Computed properties of YLuInF7 (Amm2)

This crystal was modelled from Sc2InF7 (Cmmm) by replacing 50% of the Sc by Lu in an ordered pattern, then replacing Sc by Y.

r2SCAN: meta-GGA DFT (our DFT code), gave the structure
HSE06: hybrid DFT (VASP), at the r2SCAN geometry
SevenNet-0: machine-learned potential, relaxed for itself
HISS: hybrid DFT (our DFT code), at the r2SCAN geometry

Computing times, on virtual CPUs of a shared Intel Xeon server
Method | k-points | One run
r2SCAN (our DFT code) | 5×5×7 | 3.6 min on 2 CPUs
r2SCAN+rVV10 (our DFT code) | 5×5×7 | 2 min on 1 CPU
HISS (our DFT code) | 3×3×4 | 4.3 min on 1 CPU
HSE06 (VASP) | 3×3×4 | not given
SevenNet-0 | n/a | 1.1 s on 1 CPU
One run is the wall time to compute the 10-atom cell from scratch, at fixed geometry with those k-points, plus any analysis of its bands, orbitals and charges, which differs between methods.

A machine-learned potential finds that this structure, once disturbed, distorts and gains at least 8 meV per atom. HISS is a doubly range-separated hybrid on PBE, with exact exchange only at middle range.

The crystal is orthorhombic (Amm2). Its primitive cell in fractional coordinates:
a, b, c = 6.591, 6.591, 4.306 Å; α, β, γ = 90°, 90°, 116.44°
F 0.9976 0.0024 0
F 0.7956 0.2044 0.5
F 0.2077 0.7923 0.5
F 0.8306 0.5409 0
F 0.1634 0.4527 0
F 0.5473 0.8366 0
F 0.4591 0.1694 0
Lu 0.8063 0.1937 0
Y 0.1922 0.8078 0
In 0.5002 0.4998 0.5

Y has 7 F at 2.16 to 2.26 Å; Lu has 7 F at 2.14 to 2.22 Å.

Property | Method and value
Band gap (eV) | r2SCAN gives 4.44, HSE06 gives 5.18, HISS gives 5.45
Formation energy (eV/atom) | r2SCAN gives −3.866, SevenNet-0 gives −3.621
Volume per atom (Å³) | r2SCAN gives 16.75, SevenNet-0 gives 17.25
Harmonic-mean electron mass (m_e) | r2SCAN gives 1.012
Harmonic-mean hole mass (m_e) | r2SCAN gives 3.86
Long-wavelength refractive index | r2SCAN gives 1.60

In r2SCAN the gap is indirect; the valence edge is mainly In s and F p; the conduction edge is mainly In p.

At 0 K, r2SCAN finds it unstable, with imaginary vibration at the zone centre (down to 69i cm⁻¹).